Tetragonal Ti2MnIr2PdSn2 from first principles

Ti2MnIr2PdSn2 was derived from Ti2MnIr2PdAl2 (P-4m2) by replacing Al by Sn.

How was it computed?
r2SCAN: meta-GGA DFT (VASP), gave the structure
PBEsol: plane-wave DFT (VASP), relaxed for itself
PET-OMat-S: machine-learned potential, relaxed for itself

Computing times, on virtual CPUs of a shared Intel Xeon server
Method | k-points | One run
r2SCAN (VASP) | 8×8×6 | not given
r2SCAN (GPAW) | 8×8×6 | 4.8 min on 8 CPUs
PBEsol (VASP) | 8×8×6 | not given
mBEEF (VASP) | 8×8×6 | not given
PET-OMat-S | n/a | under 1 s on 1 CPU
One run is the wall time to compute the 8-atom cell from scratch, at fixed geometry with those k-points, plus any analysis of its bands, orbitals and charges, which differs between methods.

The properties listed below are for a state with no moment on Mn. The formation energy's elemental references include antiferromagnetic fcc Mn. The density of states is a broadened average over interpolated bands, and can be 20% or more from the value at the Fermi level itself.

What does the calculation predict?
Formation energy (eV/atom): r2SCAN gives −0.479, PBEsol gives −0.524, PET-OMat-S gives −0.486
Volume per atom (Å³): r2SCAN gives 15.55, PBEsol gives 15.24, PET-OMat-S gives 15.83
Bulk modulus (GPa): PET-OMat-S gives 169
Density of states at E_F (states/eV per atom): r2SCAN gives 0.56, PBEsol gives 0.46

It has no band gap in r2SCAN, and the states at the Fermi level are mainly Mn d, Ir d and Ti d. The hybrid HSE06 in the program VASP has no result, as it failed a test of convergence.

What is known of its stability?
At 0 K, PET-OMat-S finds it unstable, with imaginary vibration in a supercell of 32 atoms (down to 46i cm⁻¹).

Where are the atoms?
The crystal is tetragonal (P-4m2). Its primitive cell in extended XYZ format, in Å:
8
Lattice="-4.2031 0 0 0 -4.2031 0 0 0 7.0441" pbc="T T T"
Sn 0 -2.102 5.326
Sn -2.102 0 1.718
Ti 0 -2.102 1.625
Ti -2.102 0 5.419
Mn 0 0 0
Pd -2.102 -2.102 3.522
Ir -2.102 -2.102 0
Ir 0 0 3.522